Relaxed structures: AuAl

The amount of Ag in AuAl was varied, by putting it in place of one Au atom in cells of 32, 16 and 8 atoms. In each cell the atoms and the lattice relaxed.

AuAl (Pnma), relaxed in optB88-vdW (VASP):
{"group": "Pnma", "cell": {"a": 6.249, "b": 3.582, "c": 6.338}, "sites": [["Al", "4c", 0.1791, 0.25, 0.9272], ["Au", "4c", 0.007, 0.25, 0.3096]]}

AuAl (Pnma), relaxed in r2SCAN+rVV10 (VASP) (doubtful: the cell's symmetry or starting geometry may have kept it from a lower structure):
{"group": "Pnma", "cell": {"a": 6.162, "b": 3.528, "c": 6.284}, "sites": [["Al", "4c", 0.1764, 0.25, 0.9282], ["Au", "4c", 0.0079, 0.25, 0.3124]]}

AuAl (Pnma), relaxed in MS-PBEl (VASP) (doubtful: the cell's symmetry or starting geometry may have kept it from a lower structure):
{"group": "Pnma", "cell": {"a": 6.172, "b": 3.541, "c": 6.263}, "sites": [["Al", "4c", 0.1779, 0.25, 0.9262], ["Au", "4c", 0.0107, 0.25, 0.314]]}

AuAl (Pnma), relaxed in rev-vdW-DF2 (CP2K) (doubtful: the cell's symmetry or starting geometry may have kept it from a lower structure):
{"group": "Pnma", "cell": {"a": 6.202, "b": 3.585, "c": 6.283}, "sites": [["Al", "4c", 0.1771, 0.25, 0.9254], ["Au", "4c", 0.0082, 0.25, 0.3129]]}

Ag substituting for Au in AuAl (Pnma), 6.25% Ag, relaxed in r2SCAN (our DFT code) (doubtful: the cells may differ in a second way, such as a distortion that only some of them made, so their differences needn't come from the stated change):
32
Lattice="-6.5272 0 6.3803 6.1355 0 6.3246 -0.1959 6.8323 6.3525" pbc="T T T"
Au -1.307 0.88 3.162
Al 2.754 0.888 4.287
Al -0.692 2.562 5.219
Au 1.753 2.562 6.148
Au -2.173 0.846 6.485
Au 4.168 0.851 6.466
Au -2.173 4.278 6.485
Al -6.09 0.783 7.496
Al 0.274 0.868 7.487
Al 0.274 4.256 7.487
Al -3 2.562 8.425
Al 3.209 2.562 8.37
Al -3.092 5.977 8.411
Au -1.43 0.814 9.508
Ag -5.479 2.562 9.531
Au 4.829 4.244 9.487
Au -1.43 4.31 9.508
Au 0.888 2.562 9.564
Au 0.908 6.062 9.554
Al 2.462 0.852 10.666
Al -3.773 4.236 10.667
Al 2.462 4.272 10.666
Al 5.475 5.961 11.53
Al -0.842 2.562 11.582
Al -0.856 5.995 11.558
Au -4.754 5.953 12.586
Au 1.577 6.004 12.558
Au 1.545 2.562 12.69
Au -2.359 4.273 12.846
Al 0.046 4.341 13.821
Al -3.287 5.979 14.764
Au 0.712 5.895 15.906

Ag substituting for Au in AuAl (Pnma), 6.25% Ag, relaxed in PBEsol (our DFT code) (doubtful: the cells may differ in a second way, such as a distortion that only some of them made, so their differences needn't come from the stated change):
32
Lattice="-6.5711 0 6.4443 6.1294 0 6.3396 -0.2209 6.6674 6.392" pbc="T T T"
Au -1.314 0.859 3.18
Al 2.771 0.862 4.312
Al -3.656 0.835 4.386
Al -0.714 2.5 5.247
Au 1.731 2.5 6.162
Au 4.158 0.833 6.513
Au -2.201 0.824 6.564
Au -2.201 4.176 6.564
Al 0.245 0.841 7.545
Al 0.245 4.16 7.545
Al -6.131 0.778 7.576
Al 3.152 2.5 8.397
Al -3.094 2.5 8.484
Au 4.815 4.141 9.519
Au -1.474 0.796 9.574
Ag -5.533 2.5 9.631
Au 0.849 2.5 9.615
Au -1.474 4.205 9.574
Au 0.867 5.906 9.609
Al 2.473 4.166 10.726
Al -3.8 4.139 10.757
Al -0.888 2.5 11.64
Al 5.448 5.815 11.573
Al -0.902 5.853 11.625
Au 1.532 5.857 12.6
Au 1.512 2.5 12.71
Au -4.819 5.811 12.652
Au -2.413 4.167 12.958
Al -0.001 4.222 13.915
Al 2.959 5.835 14.804
Al -3.391 5.833 14.857
Au 0.646 5.762 16

Ag substituting for Au in AuAl (Pnma), 6.25% Ag, relaxed in MS-PBEl (VASP) (doubtful: the cells may differ in a second way, such as a distortion that only some of them made, so their differences needn't come from the stated change):
32
Lattice="-6.58 0 6.4726 6.1137 0 6.3431 -0.2331 6.6824 6.4078" pbc="T T T"
Au -1.318 0.859 3.18
Al 2.775 0.857 4.329
Al -3.652 0.837 4.412
Al -0.743 2.506 5.255
Au 1.717 2.506 6.161
Au 4.144 0.831 6.541
Au -2.21 0.822 6.602
Au -2.21 4.19 6.602
Al -6.125 0.778 7.614
Al 0.251 0.842 7.573
Al 0.251 4.17 7.573
Al 3.125 2.506 8.403
Al -3.118 2.506 8.496
Au 4.796 4.152 9.523
Au -1.491 0.801 9.588
Au 0.826 2.506 9.646
Au -1.491 4.211 9.588
Au 0.843 5.917 9.639
Ag -5.543 2.506 9.679
Al -3.805 4.155 10.802
Al 2.462 4.175 10.755
Al 5.405 5.829 11.577
Al -0.942 5.866 11.642
Al -0.933 2.506 11.66
Au 1.505 5.87 12.609
Au 1.485 2.506 12.714
Au -4.842 5.824 12.674
Au -2.436 4.181 13.013
Al -0.011 4.234 13.957
Al 2.915 5.847 14.827
Al -3.431 5.847 14.892
Au 0.61 5.777 16.047

Ag substituting for Au in AuAl (Pnma), 6.25% Ag, relaxed in HSE06 (our DFT code) (doubtful: the cells may differ in a second way, such as a distortion that only some of them made, so their differences needn't come from the stated change):
32
Lattice="-6.6672 0 6.5239 6.1671 0 6.3647 -0.25 6.6057 6.4443" pbc="T T T"
Au -1.353 0.84 3.183
Al 2.827 0.86 4.335
Al -3.685 0.823 4.436
Al -0.744 2.477 5.292
Au 1.722 2.477 6.205
Au -2.249 0.815 6.629
Au 4.18 0.83 6.558
Au -2.249 4.139 6.629
Al 0.216 0.836 7.599
Al 0.216 4.118 7.599
Al -6.229 0.753 7.66
Al 3.118 2.477 8.466
Al -3.178 2.477 8.567
Au 4.814 4.114 9.548
Au -1.528 0.777 9.62
Au -1.528 4.177 9.62
Au 0.82 2.477 9.723
Au 0.839 5.865 9.715
Ag -5.635 2.477 9.758
Al 2.482 4.131 10.801
Al -3.84 4.094 10.858
Al 5.456 5.766 11.645
Al -0.941 2.477 11.741
Al -0.961 5.794 11.725
Au 1.493 5.809 12.681
Au 1.469 2.477 12.816
Au -4.924 5.751 12.76
Au -2.488 4.124 13.082
Al -0.061 4.201 14.025
Al 2.883 5.776 14.907
Al -3.534 5.784 14.987
Au 0.589 5.695 16.159

Ag substituting for Au in AuAl (Pnma), 12.5% Ag, relaxed in r2SCAN (our DFT code) (doubtful: the cells may differ in a second way, such as a distortion that only some of them made, so their differences needn't come from the stated change):
16
Lattice="0 6.7149 0 0.2377 -3.3575 -6.3937 -6.3832 3.3575 0.0682" pbc="T T T"
Au -1.746 0.83 -6.213
Au -1.746 4.206 -6.213
Al -5.698 0.768 -5.199
Al -5.698 4.268 -5.199
Al -2.66 2.518 -4.277
Al -2.769 5.876 -4.336
Au -1.055 0.784 -3.233
Au -1.055 4.252 -3.233
Ag -5.078 2.518 -3.128
Au -5.061 5.876 -3.077
Al -3.385 0.822 -2.003
Al -3.385 4.214 -2.003
Al -0.461 2.518 -1.159
Al -0.505 5.876 -1.149
Au -4.42 2.518 -0.192
Au -4.442 5.876 0.011

Ag substituting for Au in AuAl (Pnma), 12.5% Ag, relaxed in PBEsol (our DFT code) (doubtful: the cells may differ in a second way, such as a distortion that only some of them made, so their differences needn't come from the stated change):
16
Lattice="0 6.622 0 0.2572 -3.311 -6.4184 -6.3554 3.311 0.089" pbc="T T T"
Au -1.718 0.813 -6.206
Au -1.718 4.154 -6.206
Al -5.639 0.777 -5.187
Al -5.639 4.19 -5.187
Al -2.671 2.483 -4.298
Al -2.77 5.794 -4.349
Au -1.037 0.775 -3.244
Au -1.037 4.191 -3.244
Ag -5.05 2.483 -3.102
Au -5.041 5.794 -3.076
Al -3.343 0.81 -1.995
Al -3.343 4.156 -1.995
Al -0.467 2.483 -1.175
Al -0.506 5.794 -1.151
Au -4.4 2.483 -0.192
Au -4.407 5.794 -0.03

Ag substituting for Au in AuAl (Pnma), 12.5% Ag, relaxed in MS-PBEl (VASP) (doubtful: the cells may differ in a second way, such as a distortion that only some of them made, so their differences needn't come from the stated change):
16
Lattice="0 6.6333 0 0.276 -3.3167 -6.4543 -6.3395 3.3167 0.1087" pbc="T T T"
Au -1.69 0.811 -6.211
Au -1.69 4.164 -6.211
Al -5.585 0.779 -5.188
Al -5.585 4.196 -5.188
Al -2.765 5.804 -4.37
Al -2.67 2.487 -4.33
Au -1.026 0.782 -3.27
Au -1.026 4.193 -3.27
Ag -5.027 2.487 -3.087
Au -5.022 5.804 -3.069
Al -3.31 0.809 -1.983
Al -3.31 4.166 -1.983
Al -0.487 2.487 -1.195
Al -0.527 5.804 -1.165
Au -4.392 2.487 -0.195
Au -4.397 5.804 -0.051

Ag substituting for Au in AuAl (Pnma), 12.5% Ag, relaxed in HSE06 (our DFT code) (doubtful: the cells may differ in a second way, such as a distortion that only some of them made, so their differences needn't come from the stated change):
16
Lattice="0 6.6032 0 0.2613 -3.3016 -6.4395 -6.4304 3.3016 0.0905" pbc="T T T"
Au -1.736 0.807 -6.233
Au -1.736 4.145 -6.233
Al -5.72 0.768 -5.213
Al -5.72 4.184 -5.213
Al -2.817 5.778 -4.352
Al -2.705 2.476 -4.308
Au -1.053 0.773 -3.271
Au -1.053 4.179 -3.271
Ag -5.111 2.476 -3.104
Au -5.095 5.778 -3.067
Al -3.367 0.812 -2.003
Al -3.367 4.14 -2.003
Al -0.458 2.476 -1.173
Al -0.505 5.778 -1.152
Au -4.451 2.476 -0.183
Au -4.46 5.778 -0.012

Ag substituting for Au in AuAl (Pnma), 25% Ag, relaxed in r2SCAN (our DFT code) (doubtful: the cells may differ in a second way, such as a distortion that only some of them made, so their differences needn't come from the stated change):
8
Lattice="0 3.2607 0 -0.2533 0 6.4469 6.487 0 -0.0838" pbc="T T T"
Au 4.474 0.815 0.132
Al 0.437 0.815 1.123
Al 3.44 2.446 2.028
Au 5.187 0.815 3.099
Ag 1.077 2.446 3.266
Al 2.864 0.815 4.359
Al 5.74 2.446 5.198
Au 1.716 2.446 6.246

Ag substituting for Au in AuAl (Pnma), 25% Ag, relaxed in PBEsol (our DFT code) (doubtful: the cells may differ in a second way, such as a distortion that only some of them made, so their differences needn't come from the stated change):
8
Lattice="0 3.2222 0 -0.2666 0 6.457 6.4565 0 -0.0985" pbc="T T T"
Au 4.454 0.806 0.14
Al 0.449 0.806 1.141
Al 3.388 2.417 2.013
Au 5.154 0.806 3.085
Ag 1.059 2.417 3.281
Al 2.855 0.806 4.363
Al 5.698 2.417 5.187
Au 1.702 2.417 6.226

Ag substituting for Au in AuAl (Pnma), 25% Ag, relaxed in r2SCAN+rVV10 (VASP) (doubtful: the cells may differ in a second way, such as a distortion that only some of them made, so their differences needn't come from the stated change):
8
Lattice="0 3.2371 0 -0.2575 0 6.4346 6.4767 0 -0.0882" pbc="T T T"
Au 4.468 0.809 0.135
Al 0.438 0.809 1.123
Al 3.422 2.428 2.021
Au 5.176 0.809 3.09
Ag 1.072 2.428 3.26
Al 2.863 0.809 4.347
Al 5.729 2.428 5.184
Au 1.709 2.428 6.225

Ag substituting for Au in AuAl (Pnma), 25% Ag, relaxed in MS-PBEl (VASP) (doubtful: the cells may differ in a second way, such as a distortion that only some of them made, so their differences needn't come from the stated change):
8
Lattice="0 3.2384 0 -0.2803 0 6.4848 6.4422 0 -0.1132" pbc="T T T"
Au 4.448 0.81 0.149
Al 0.467 0.81 1.151
Al 3.367 2.429 2.001
Au 5.131 0.81 3.076
Ag 1.05 2.429 3.303
Al 2.853 0.81 4.39
Al 5.65 2.429 5.186
Au 1.682 2.429 6.23

Ag substituting for Au in AuAl (Pnma), 25% Ag, relaxed in HSE06 (our DFT code) (doubtful: the cells may differ in a second way, such as a distortion that only some of them made, so their differences needn't come from the stated change):
8
Lattice="0 3.2206 0 -0.2612 0 6.4787 6.5351 0 -0.0902" pbc="T T T"
Au 4.506 0.805 0.138
Al 0.436 0.805 1.128
Al 3.435 2.415 2.035
Au 5.219 0.805 3.092
Ag 1.077 2.415 3.296
Al 2.907 0.805 4.38
Al 5.785 2.415 5.217
Au 1.732 2.415 6.269

Ag substituting for Au in AuAl (Pnma), 25% Ag, relaxed in rev-vdW-DF2 (CP2K) (doubtful: the cells may differ in a second way, such as a distortion that only some of them made, so their differences needn't come from the stated change):
8
Lattice="0 3.316 0 -0.2393 0 6.4724 6.4687 0 -0.0708" pbc="T T T"
Au 4.459 0.829 0.131
Al 0.44 0.829 1.132
Al 3.462 2.487 2.033
Au 5.178 0.829 3.126
Ag 1.081 2.487 3.276
Al 2.842 0.829 4.394
Al 5.728 2.487 5.225
Au 1.727 2.487 6.29
